Orthorhombic FeAu5 from first principles

This crystal was built from NiAu5 (Cmmm) by replacing Ni by Pd, then replacing Pd by Fe.

Method
The geometry is from r2SCAN (500 eV cutoff) under symmetry constraints. Values from the hybrid HSE06 and PBEsol follow a separate relaxation.

Computing times, on virtual CPUs of a shared AMD EPYC server
Method | k-points | One run
r2SCAN | 9×9×9 | 2.2 min on 1 CPU
PBEsol | 9×9×9 | 70 s on 1 CPU
r2SCAN+rVV10 | 9×9×9 | 76 s on 1 CPU
HSE06 | 7×7×7 | 48 s on 8 CPUs
PBEsol+DMFT (w2dynamics) | 8×10×10 | not given
One run is the wall time to compute the 6-atom cell from scratch, at fixed geometry with those k-points, plus any analysis of its bands, orbitals and charges, which differs between methods. DMFT's k-points and times are for primitive cells, which can have fewer atoms, and one run covers its bands and all the iterations of its loop.

HSE06 tends to make a metal's bands too wide and its moments too large, so a GGA is often nearer to measurement. The density of states is a broadened average over interpolated bands, and can be 20% or more from the value at the Fermi level itself. Bulk FeAu5 was computed with parallel spins. At its relaxed geometry under PBEsol, the lower of two antiparallel starts ends within 15 meV per magnetic atom, so the true order is left open.

Structure
The crystal is orthorhombic (Cmmm). Its primitive cell in fractional coordinates:
a, b, c = 6.553, 6.553, 3.959 Å; α, β, γ = 90°, 90°, 143.4°
Fe 0 0 0
Au 0.5 0.5 0.5
Au 0.663 0.337 0
Au 0.337 0.663 0
Au 0.8391 0.1609 0.5
Au 0.1609 0.8391 0.5

Stability
At 0 K, r2SCAN finds no imaginary vibration at the zone centre. In r2SCAN it is unstable against its elements.

Properties
Formation energy (eV/atom): r2SCAN gives 0.063, HSE06 gives −0.040, PBEsol gives 0.106
Spin moment per atom (μB): r2SCAN gives 0.56, HSE06 gives 0.62, PBEsol gives 0.53
Volume per atom (Å³): r2SCAN gives 16.89, HSE06 gives 17.13, PBEsol gives 16.31
Bulk modulus (GPa): PBEsol gives 171
Density of states at E_F (states/eV per atom): r2SCAN gives 0.43, HSE06 gives 0.24, PBEsol gives 0.86
Highest phonon at Γ (cm⁻¹): r2SCAN gives 162, HSE06 gives 163, PBEsol gives 169

It has no band gap in r2SCAN, and the states at the Fermi level are mainly Fe d and Au s. It has none in HSE06 either. Dynamical mean-field theory (PBEsol+DMFT in w2dynamics; U = 6.6 eV and J = 0.82 eV on Fe d) describes the paramagnet at 600 K. Such results depend on U and J. The paramagnet is a bad metal, in which d electrons of Fe scatter too strongly to form quasiparticles, so it has no mass enhancement. It has unscreened d moments of up to 2.8 μB.